Relaxed structures: Mg3ZnCd2S3Se3

A uniaxial stress strained Mg3ZnCd2S3Se3 along [010]. Positive strain is tensile. Indices refer to the conventional cell of the ordered crystal (Cm). On the hexagonal axes of the simpler crystal in which Cd and Zn aren't told apart, [010] is of the type <11-20>. The atoms and the rest of the lattice relaxed, so that the only stress is the imposed one.

Mg3ZnCd2S3Se3 (Cm), relaxed in r2SCAN (VASP):
{"group": "Cm", "cell": {"a": 7.129, "b": 12.368, "c": 7.108, "beta": 109.44}, "sites": [["Cd", "4b", 0.165, 0.3323, 0.4922], ["Mg", "2a", 0.1684, 0.5, 0.0095], ["Mg", "4b", 0.1695, 0.1621, 0.0086], ["S", "2a", 0.3096, 0.5, 0.3744], ["S", "4b", 0.2826, 0.156, 0.3727], ["Se", "2a", 0.2887, 0, 0.8589], ["Se", "4b", 0.2932, 0.3317, 0.8859], ["Zn", "2a", 0.1627, 0, 0.4883]]}

Mg3ZnCd2S3Se3 (Cm), -3% uniaxial strain along [010], relaxed in r2SCAN (VASP):
{"group": "Cm", "cell": {"a": 7.225, "b": 11.997, "c": 7.205, "beta": 110.6}, "sites": [["Cd", "4b", 0.1702, 0.3328, 0.5058], ["Mg", "2a", 0.1666, 0.5, 0.9888], ["Mg", "4b", 0.1649, 0.1621, 0.9904], ["S", "2a", 0.0221, 0.5, 0.6266], ["S", "4b", 0.0497, 0.1563, 0.6287], ["Se", "2a", 0.0437, 0, 0.1428], ["Se", "4b", 0.0383, 0.3319, 0.1155], ["Zn", "2a", 0.1714, 0, 0.5109]]}

Mg3ZnCd2S3Se3 (Cm), -3% uniaxial strain along [010], relaxed in PBE (GPAW):
{"group": "Cm", "cell": {"a": 7.28, "b": 12.089, "c": 7.263, "beta": 110.54}, "sites": [["Cd", "4b", 0.1702, 0.3329, 0.5061], ["Mg", "2a", 0.1665, 0.5, 0.9885], ["Mg", "4b", 0.1649, 0.1622, 0.9897], ["S", "2a", 0.023, 0.5, 0.6264], ["S", "4b", 0.049, 0.157, 0.6281], ["Se", "2a", 0.0437, 0, 0.1424], ["Se", "4b", 0.0387, 0.3319, 0.1168], ["Zn", "2a", 0.1711, 0, 0.511]]}

Mg3ZnCd2S3Se3 (Cm), -1.5% uniaxial strain along [010], relaxed in r2SCAN (VASP):
{"group": "Cm", "cell": {"a": 7.178, "b": 12.183, "c": 7.158, "beta": 110.04}, "sites": [["Cd", "4b", 0.1691, 0.3325, 0.5067], ["Mg", "2a", 0.1659, 0.5, 0.9896], ["Mg", "4b", 0.1645, 0.1621, 0.9909], ["S", "2a", 0.0228, 0.5, 0.6261], ["S", "4b", 0.0501, 0.1562, 0.628], ["Se", "2a", 0.0443, 0, 0.1421], ["Se", "4b", 0.0393, 0.3318, 0.1148], ["Zn", "2a", 0.171, 0, 0.5115]]}

Mg3ZnCd2S3Se3 (Cm), -1.5% uniaxial strain along [010], relaxed in PBE (GPAW):
{"group": "Cm", "cell": {"a": 7.234, "b": 12.276, "c": 7.217, "beta": 110.01}, "sites": [["Cd", "4b", 0.164, 0.3327, 0.4929], ["Mg", "2a", 0.1677, 0.5, 0.0107], ["Mg", "4b", 0.169, 0.1623, 0.0097], ["S", "2a", 0.3096, 0.5, 0.3741], ["S", "4b", 0.2837, 0.1569, 0.3726], ["Se", "2a", 0.2891, 0, 0.8584], ["Se", "4b", 0.2937, 0.3319, 0.8838], ["Zn", "2a", 0.1627, 0, 0.4887]]}

Mg3ZnCd2S3Se3 (Cm), +1.5% uniaxial strain along [010], relaxed in r2SCAN (VASP):
{"group": "Cm", "cell": {"a": 7.078, "b": 12.554, "c": 7.057, "beta": 108.79}, "sites": [["Cd", "4b", 0.1675, 0.3322, 0.5087], ["Mg", "2a", 0.164, 0.5, 0.9913], ["Mg", "4b", 0.1632, 0.1622, 0.992], ["S", "2a", 0.0245, 0.5, 0.6251], ["S", "4b", 0.0514, 0.156, 0.6266], ["Se", "2a", 0.0451, 0, 0.1403], ["Se", "4b", 0.041, 0.3316, 0.1133], ["Zn", "2a", 0.1703, 0, 0.512]]}

Mg3ZnCd2S3Se3 (Cm), +1.5% uniaxial strain along [010], relaxed in PBE (GPAW):
{"group": "Cm", "cell": {"a": 7.137, "b": 12.65, "c": 7.12, "beta": 108.84}, "sites": [["Cd", "4b", 0.1654, 0.3325, 0.4912], ["Mg", "2a", 0.1696, 0.5, 0.0092], ["Mg", "4b", 0.1703, 0.1624, 0.0085], ["S", "2a", 0.3081, 0.5, 0.3751], ["S", "4b", 0.2825, 0.1567, 0.3738], ["Se", "2a", 0.2883, 0, 0.8601], ["Se", "4b", 0.292, 0.3317, 0.8853], ["Zn", "2a", 0.1634, 0, 0.488]]}

Mg3ZnCd2S3Se3 (Cm), +3% uniaxial strain along [010], relaxed in r2SCAN (VASP):
{"group": "Cm", "cell": {"a": 7.025, "b": 12.739, "c": 7.004, "beta": 108.09}, "sites": [["Cd", "4b", 0.1665, 0.3321, 0.4902], ["Mg", "2a", 0.1704, 0.5, 0.0078], ["Mg", "4b", 0.1709, 0.1623, 0.0075], ["S", "2a", 0.3081, 0.5, 0.3753], ["S", "4b", 0.2813, 0.1559, 0.3741], ["Se", "2a", 0.2879, 0, 0.8607], ["Se", "4b", 0.2914, 0.3316, 0.8873], ["Zn", "2a", 0.1633, 0, 0.4879]]}

Mg3ZnCd2S3Se3 (Cm), +3% uniaxial strain along [010], relaxed in PBE (GPAW):
{"group": "Cm", "cell": {"a": 7.086, "b": 12.837, "c": 7.069, "beta": 108.19}, "sites": [["Cd", "4b", 0.1674, 0.3324, 0.5096], ["Mg", "2a", 0.1627, 0.5, 0.9915], ["Mg", "4b", 0.1622, 0.1625, 0.9921], ["S", "2a", 0.0259, 0.5, 0.6244], ["S", "4b", 0.0515, 0.1567, 0.6256], ["Se", "2a", 0.0454, 0, 0.1391], ["Se", "4b", 0.0421, 0.3317, 0.1139], ["Zn", "2a", 0.1697, 0, 0.5124]]}

Mg3ZnCd2S3Se3 (Cm), +3% uniaxial strain along [010], other dimensions held, relaxed in r2SCAN (VASP):
{"group": "Cm", "cell": {"a": 7.129, "b": 12.739, "c": 7.108, "beta": 109.44}, "sites": [["Cd", "4b", 0.1667, 0.3322, 0.4908], ["Mg", "2a", 0.1702, 0.5, 0.0076], ["Mg", "4b", 0.1705, 0.1623, 0.0075], ["S", "2a", 0.3082, 0.5, 0.3751], ["S", "4b", 0.2816, 0.156, 0.374], ["Se", "2a", 0.2873, 0, 0.8609], ["Se", "4b", 0.2914, 0.3316, 0.8871], ["Zn", "2a", 0.1637, 0, 0.4875]]}

Mg3ZnCd2S3Se3 (Cm), +3% uniaxial strain along [010], other dimensions held, relaxed in PBE (GPAW):
{"group": "Cm", "cell": {"a": 7.186, "b": 12.837, "c": 7.169, "beta": 109.45}, "sites": [["Cd", "4b", 0.166, 0.3325, 0.4907], ["Mg", "2a", 0.1707, 0.5, 0.0082], ["Mg", "4b", 0.1709, 0.1625, 0.008], ["S", "2a", 0.3074, 0.5, 0.3753], ["S", "4b", 0.2819, 0.1567, 0.3742], ["Se", "2a", 0.2877, 0, 0.8613], ["Se", "4b", 0.2914, 0.3317, 0.8858], ["Zn", "2a", 0.1637, 0, 0.4878]]}
